Relaxed structures: V3S2

In V3S2, every V atom was replaced by Cr, Nb or Ta. Each began in the structure of V3S2, and the atoms and the lattice relaxed within its symmetry.

V3S2 (I4/mmm), relaxed in r2SCAN+D3(BJ)-ATM (our DFT code):
{"group": "I4/mmm", "cell": {"a": 3.079, "c": 15.331}, "sites": [["S", "4e", 0, 0, 0.1592], ["V", "2a", 0, 0, 0], ["V", "4e", 0, 0, 0.4045]]}

V3S2 (I4/mmm), relaxed in LDA (SIESTA):
{"group": "I4/mmm", "cell": {"a": 3.047, "c": 14.551}, "sites": [["S", "4e", 0, 0, 0.1663], ["V", "2a", 0, 0, 0], ["V", "4e", 0, 0, 0.4009]]}

Cr3S2 (I4/mmm), unstable to distortion according to a learned potential, relaxed in rVV10 (our DFT code):
{"group": "I4/mmm", "cell": {"a": 2.992, "c": 15.82}, "sites": [["Cr", "2a", 0, 0, 0], ["Cr", "4e", 0, 0, 0.4113], ["S", "4e", 0, 0, 0.1567]]}

Cr3S2 (I4/mmm), unstable to distortion according to a learned potential, relaxed in BEEF-vdW (VASP):
{"group": "I4/mmm", "cell": {"a": 2.979, "c": 16.176}, "sites": [["Cr", "2a", 0, 0, 0], ["Cr", "4e", 0, 0, 0.414], ["S", "4e", 0, 0, 0.1516]]}

Cr3S2 (I4/mmm), unstable to distortion according to a learned potential, relaxed in HSE06+D3(BJ) (our DFT code):
{"group": "I4/mmm", "cell": {"a": 2.893, "c": 15.169}, "sites": [["Cr", "2a", 0, 0, 0], ["Cr", "4e", 0, 0, 0.4099], ["S", "4e", 0, 0, 0.1596]]}

Nb3S2 (I4/mmm), relaxed in r2SCAN+D3(BJ) (our DFT code):
{"group": "I4/mmm", "cell": {"a": 3.333, "c": 15.243}, "sites": [["Nb", "2a", 0, 0, 0], ["Nb", "4e", 0, 0, 0.3912], ["S", "4e", 0, 0, 0.1712]]}

Nb3S2 (I4/mmm), relaxed in BEEF-vdW (VASP):
{"group": "I4/mmm", "cell": {"a": 3.35, "c": 16.292}, "sites": [["Nb", "2a", 0, 0, 0], ["Nb", "4e", 0, 0, 0.4001], ["S", "4e", 0, 0, 0.1623]]}

Nb3S2 (I4/mmm), relaxed in HSE06+D3(BJ) (our DFT code) (doubtful: this method may have relaxed the cell to another structure than the given one):
{"group": "I4/mmm", "cell": {"a": 3.294, "c": 14.286}, "sites": [["Nb", "2a", 0, 0, 0], ["Nb", "4e", 0, 0, 0.3819], ["S", "4e", 0, 0, 0.1802]]}

Ta3S2 (I4/mmm), relaxed in BEEF-vdW (VASP):
{"group": "I4/mmm", "cell": {"a": 3.334, "c": 16.401}, "sites": [["S", "4e", 0, 0, 0.1633], ["Ta", "2a", 0, 0, 0], ["Ta", "4e", 0, 0, 0.4017]]}

Ta3S2 (I4/mmm), relaxed in r2SCAN+D3(BJ)-ATM (our DFT code):
{"group": "I4/mmm", "cell": {"a": 3.309, "c": 15.822}, "sites": [["S", "4e", 0, 0, 0.1675], ["Ta", "2a", 0, 0, 0], ["Ta", "4e", 0, 0, 0.3977]]}

Ta3S2 (I4/mmm), relaxed in LDA (SIESTA):
{"group": "I4/mmm", "cell": {"a": 3.278, "c": 14.455}, "sites": [["S", "4e", 0, 0, 0.1821], ["Ta", "2a", 0, 0, 0], ["Ta", "4e", 0, 0, 0.385]]}

Ta3S2 (I4/mmm), held on the lattice of V3S2, relaxed in r2SCAN+D3(BJ) (our DFT code):
{"group": "I4/mmm", "cell": {"a": 3.074, "c": 15.104}, "sites": [["S", "4e", 0, 0, 0.1909], ["Ta", "2a", 0, 0, 0], ["Ta", "4e", 0, 0, 0.3768]]}

Ta3S2 (I4/mmm), held on the lattice of V3S2, relaxed in rVV10 (our DFT code):
{"group": "I4/mmm", "cell": {"a": 3.118, "c": 15.647}, "sites": [["S", "4e", 0, 0, 0.1902], ["Ta", "2a", 0, 0, 0], ["Ta", "4e", 0, 0, 0.378]]}

Ta3S2 (I4/mmm), held on the lattice of V3S2, relaxed in BEEF-vdW (VASP):
{"group": "I4/mmm", "cell": {"a": 3.103, "c": 16.081}, "sites": [["S", "4e", 0, 0, 0.1903], ["Ta", "2a", 0, 0, 0], ["Ta", "4e", 0, 0, 0.3767]]}

Ta3S2 (I4/mmm), held on the lattice of V3S2, relaxed in HSE06+D3(BJ) (our DFT code) (doubtful: this method may have relaxed the cell to another structure than the given one):
{"group": "I4/mmm", "cell": {"a": 3.033, "c": 13.837}, "sites": [["S", "4e", 0, 0, 0.1924], ["Ta", "2a", 0, 0, 0], ["Ta", "4e", 0, 0, 0.3779]]}
